Relaxed structures: CuCr4FeS8

In CuCr4FeS8, every Fe atom was replaced by Al or V. Each began in the structure of CuCr4FeS8, and the atoms and the lattice relaxed within its symmetry.

CuCr4FeS8 (F-43m), spin-polarized, relaxed in PBE (VASP):
{"group": "F-43m", "cell": {"a": 9.877}, "sites": [["Cr", "16e", 0.1238, 0.1238, 0.3762], ["Cu", "4d", 0.25, 0.25, 0.75], ["Fe", "4a", 0, 0, 0], ["S", "16e", 0.1163, 0.1163, 0.6163], ["S", "16e", 0.1324, 0.1324, 0.1324]]}
